Relaxed structures: TaVPd2

In TaVPd2, every V atom was replaced by Ti, Nb or W. Each began in the structure of TaVPd2, and the atoms and the lattice relaxed within its symmetry.

TaVPd2 (P4mm), relaxed in rev-vdW-DF2 (VASP):
{"group": "P4mm", "cell": {"a": 3.208, "c": 5.94}, "sites": [["Pd", "1a", 0, 0, 0.3541], ["Pd", "1b", 0.5, 0.5, 0.6291], ["Ta", "1a", 0, 0, 0.8736], ["V", "1b", 0.5, 0.5, 0.1432]]}

TaVPd2 (P4mm), relaxed in vdW-DF3-opt1 (Quantum ESPRESSO):
{"group": "P4mm", "cell": {"a": 3.197, "c": 5.917}, "sites": [["Pd", "1a", 0, 0, 0.3533], ["Pd", "1b", 0.5, 0.5, 0.6294], ["Ta", "1a", 0, 0, 0.874], ["V", "1b", 0.5, 0.5, 0.1432]]}

TaVPd2 (P4mm), relaxed in r2SCAN+SOC (our DFT code):
{"group": "P4mm", "cell": {"a": 3.194, "c": 5.984}, "sites": [["Pd", "1a", 0, 0, 0.3534], ["Pd", "1b", 0.5, 0.5, 0.6301], ["Ta", "1a", 0, 0, 0.8727], ["V", "1b", 0.5, 0.5, 0.1439]]}

TaTiPd2 (P4mm), relaxed in PBEsol (our DFT code):
{"group": "P4mm", "cell": {"a": 3.211, "c": 6.069}, "sites": [["Pd", "1a", 0, 0, 0.3607], ["Pd", "1b", 0.5, 0.5, 0.6303], ["Ta", "1a", 0, 0, 0.8618], ["Ti", "1b", 0.5, 0.5, 0.1471]]}

TaTiPd2 (P4mm), relaxed in rev-vdW-DF2 (VASP):
{"group": "P4mm", "cell": {"a": 3.226, "c": 6.127}, "sites": [["Pd", "1a", 0, 0, 0.3598], ["Pd", "1b", 0.5, 0.5, 0.6307], ["Ta", "1a", 0, 0, 0.863], ["Ti", "1b", 0.5, 0.5, 0.1464]]}

TaTiPd2 (P4mm), relaxed in vdW-DF3-opt1 (Quantum ESPRESSO):
{"group": "P4mm", "cell": {"a": 3.215, "c": 6.101}, "sites": [["Pd", "1a", 0, 0, 0.3591], ["Pd", "1b", 0.5, 0.5, 0.6311], ["Ta", "1a", 0, 0, 0.8633], ["Ti", "1b", 0.5, 0.5, 0.1465]]}

TaTiPd2 (P4mm), relaxed in r2SCAN+SOC (our DFT code):
{"group": "P4mm", "cell": {"a": 3.218, "c": 6.167}, "sites": [["Pd", "1a", 0, 0, 0.3601], ["Pd", "1b", 0.5, 0.5, 0.6314], ["Ta", "1a", 0, 0, 0.8617], ["Ti", "1b", 0.5, 0.5, 0.1469]]}

TaTiPd2 (P4mm), relaxed in HSE06 (our DFT code):
{"group": "P4mm", "cell": {"a": 3.192, "c": 6.256}, "sites": [["Pd", "1a", 0, 0, 0.3582], ["Pd", "1b", 0.5, 0.5, 0.6321], ["Ta", "1a", 0, 0, 0.8637], ["Ti", "1b", 0.5, 0.5, 0.146]]}

TaNbPd2 (P4mm), relaxed in PBEsol (our DFT code):
{"group": "P4mm", "cell": {"a": 3.287, "c": 5.979}, "sites": [["Nb", "1b", 0.5, 0.5, 0.1437], ["Pd", "1a", 0, 0, 0.3704], ["Pd", "1b", 0.5, 0.5, 0.6307], ["Ta", "1a", 0, 0, 0.8551]]}

TaNbPd2 (P4mm), relaxed in rev-vdW-DF2 (VASP):
{"group": "P4mm", "cell": {"a": 3.309, "c": 6.027}, "sites": [["Nb", "1b", 0.5, 0.5, 0.1423], ["Pd", "1a", 0, 0, 0.3714], ["Pd", "1b", 0.5, 0.5, 0.6313], ["Ta", "1a", 0, 0, 0.8549]]}

TaNbPd2 (P4mm), relaxed in vdW-DF3-opt1 (Quantum ESPRESSO):
{"group": "P4mm", "cell": {"a": 3.297, "c": 5.994}, "sites": [["Nb", "1b", 0.5, 0.5, 0.1429], ["Pd", "1a", 0, 0, 0.3696], ["Pd", "1b", 0.5, 0.5, 0.6315], ["Ta", "1a", 0, 0, 0.856]]}

TaNbPd2 (P4mm), relaxed in r2SCAN+SOC (our DFT code):
{"group": "P4mm", "cell": {"a": 3.297, "c": 6.057}, "sites": [["Nb", "1b", 0.5, 0.5, 0.1436], ["Pd", "1a", 0, 0, 0.3702], ["Pd", "1b", 0.5, 0.5, 0.6318], ["Ta", "1a", 0, 0, 0.8544]]}

TaNbPd2 (P4mm), relaxed in HSE06 (our DFT code):
{"group": "P4mm", "cell": {"a": 3.286, "c": 6.063}, "sites": [["Nb", "1b", 0.5, 0.5, 0.1442], ["Pd", "1a", 0, 0, 0.3694], ["Pd", "1b", 0.5, 0.5, 0.6316], ["Ta", "1a", 0, 0, 0.8549]]}

TaWPd2 (P4mm), relaxed in PBEsol (our DFT code):
{"group": "P4mm", "cell": {"a": 3.273, "c": 5.823}, "sites": [["Pd", "1a", 0, 0, 0.3683], ["Pd", "1b", 0.5, 0.5, 0.6265], ["Ta", "1a", 0, 0, 0.8656], ["W", "1b", 0.5, 0.5, 0.1396]]}

TaWPd2 (P4mm), relaxed in rev-vdW-DF2 (VASP):
{"group": "P4mm", "cell": {"a": 3.289, "c": 5.864}, "sites": [["Pd", "1a", 0, 0, 0.3677], ["Pd", "1b", 0.5, 0.5, 0.6267], ["Ta", "1a", 0, 0, 0.8675], ["W", "1b", 0.5, 0.5, 0.1381]]}

TaWPd2 (P4mm), relaxed in vdW-DF3-opt1 (Quantum ESPRESSO):
{"group": "P4mm", "cell": {"a": 3.283, "c": 5.842}, "sites": [["Pd", "1a", 0, 0, 0.3682], ["Pd", "1b", 0.5, 0.5, 0.6272], ["Ta", "1a", 0, 0, 0.8669], ["W", "1b", 0.5, 0.5, 0.1376]]}

TaWPd2 (P4mm), relaxed in r2SCAN+SOC (our DFT code):
{"group": "P4mm", "cell": {"a": 3.279, "c": 5.898}, "sites": [["Pd", "1a", 0, 0, 0.3677], ["Pd", "1b", 0.5, 0.5, 0.6273], ["Ta", "1a", 0, 0, 0.8662], ["W", "1b", 0.5, 0.5, 0.1387]]}

TaWPd2 (P4mm), relaxed in HSE06 (our DFT code):
{"group": "P4mm", "cell": {"a": 3.276, "c": 5.884}, "sites": [["Pd", "1a", 0, 0, 0.3653], ["Pd", "1b", 0.5, 0.5, 0.6269], ["Ta", "1a", 0, 0, 0.8666], ["W", "1b", 0.5, 0.5, 0.1412]]}

TaNbPd2 (P4mm), held on the lattice of TaVPd2, relaxed in r2SCAN (our DFT code):
{"group": "P4mm", "cell": {"a": 3.194, "c": 5.988}, "sites": [["Nb", "1b", 0.5, 0.5, 0.143], ["Pd", "1a", 0, 0, 0.3718], ["Pd", "1b", 0.5, 0.5, 0.6293], ["Ta", "1a", 0, 0, 0.8559]]}

TaNbPd2 (P4mm), held on the lattice of TaVPd2, relaxed in PBEsol (our DFT code):
{"group": "P4mm", "cell": {"a": 3.191, "c": 5.89}, "sites": [["Nb", "1b", 0.5, 0.5, 0.1429], ["Pd", "1a", 0, 0, 0.3719], ["Pd", "1b", 0.5, 0.5, 0.6284], ["Ta", "1a", 0, 0, 0.8567]]}

TaNbPd2 (P4mm), held on the lattice of TaVPd2, relaxed in rev-vdW-DF2 (VASP):
{"group": "P4mm", "cell": {"a": 3.208, "c": 5.942}, "sites": [["Nb", "1b", 0.5, 0.5, 0.1418], ["Pd", "1a", 0, 0, 0.3732], ["Pd", "1b", 0.5, 0.5, 0.6288], ["Ta", "1a", 0, 0, 0.8562]]}

TaNbPd2 (P4mm), held on the lattice of TaVPd2, relaxed in vdW-DF3-opt1 (Quantum ESPRESSO):
{"group": "P4mm", "cell": {"a": 3.195, "c": 5.924}, "sites": [["Nb", "1b", 0.5, 0.5, 0.1421], ["Pd", "1a", 0, 0, 0.3712], ["Pd", "1b", 0.5, 0.5, 0.6292], ["Ta", "1a", 0, 0, 0.8575]]}

TaNbPd2 (P4mm), held on the lattice of TaVPd2, relaxed in r2SCAN+SOC (our DFT code):
{"group": "P4mm", "cell": {"a": 3.194, "c": 5.985}, "sites": [["Nb", "1b", 0.5, 0.5, 0.1429], ["Pd", "1a", 0, 0, 0.3719], ["Pd", "1b", 0.5, 0.5, 0.6294], ["Ta", "1a", 0, 0, 0.8558]]}

TaNbPd2 (P4mm), held on the lattice of TaVPd2, relaxed in HSE06 (our DFT code):
{"group": "P4mm", "cell": {"a": 3.18, "c": 6.011}, "sites": [["Nb", "1b", 0.5, 0.5, 0.1438], ["Pd", "1a", 0, 0, 0.3709], ["Pd", "1b", 0.5, 0.5, 0.6293], ["Ta", "1a", 0, 0, 0.856]]}
